Crystal record: Ir2GeSi (Fm-3m)

Ir2GeSi was derived from Ru2GeSi (Fm-3m; itself made from RuSi by substitution) by replacing Ru by Ir.

Structure relaxed by PBEsol in our DFT code. Relaxed separately: the machine-learned potential SevenNet-0.

Computing times, on virtual CPUs of a shared Intel Xeon (Granite Rapids) server
Method | k-points | One run
PBEsol (our DFT code) | 10×10×10 | 27 s on 1 CPU
r2SCAN+D3(BJ) (our DFT code) | 10×10×10 | 62 s on 1 CPU
SevenNet-0 | n/a | under 1 s on 1 CPU
One run is the wall time to compute the 4-atom cell from scratch, at fixed geometry with those k-points, plus any analysis of its bands, orbitals and charges, which differs between methods.

A machine-learned potential finds that this structure, once disturbed, distorts and gains at least 249 meV per atom. The plasma energy is the unscreened one, from the bands' slopes on the Fermi surface, which was sampled on a fine grid of its own, and not on the k-mesh. It is not the plasmon's energy, which is shifted by transitions between bands. Among metals that have been measured, Drude fits to optical data mostly come within 10% of such values for simple and noble metals. They are up to about 40% lower for transition metals and their compounds, and lower still for strongly correlated ones. Spin-orbit coupling can matter with Ir: in tests on metals with 5d elements, it lowered the plasma energy by 5% typically and 17% at most. The spins were started parallel, and another order may lie lower.

Property | PBEsol | SevenNet-0
Formation energy (eV/atom) | −0.129 | −0.191
Spin moment per atom (μB) | 0.08 | n/a
Volume per atom (Å³) | 13.78 | 14.35
Drude plasma energy (mean over directions), in eV | 6.88 | n/a

It has no band gap in PBEsol, and the states at the Fermi level are mainly Ir d. In Quantum ESPRESSO, PBEsol gives a spin moment per atom of 0.15 μB. With 13×13×13 k-points in place of 10×10×10, PBEsol gives a spin moment per atom of 0.05 μB. r2SCAN+D3(BJ) in our DFT code disagrees on the spin moment per atom, giving 0.30 μB.

At 0 K, PBEsol finds it unstable against strain, though PBEsol in the program Quantum ESPRESSO finds no imaginary vibration at the zone centre.

The crystal is cubic (Fm-3m). Its primitive cell in extended XYZ format, in Å:
4
Lattice="0 3.0209 3.0209 3.0209 0 3.0209 3.0209 3.0209 0" pbc="T T T"
Si 0 0 0
Ge 3.021 3.021 3.021
Ir 1.51 1.51 1.51
Ir 4.531 4.531 4.531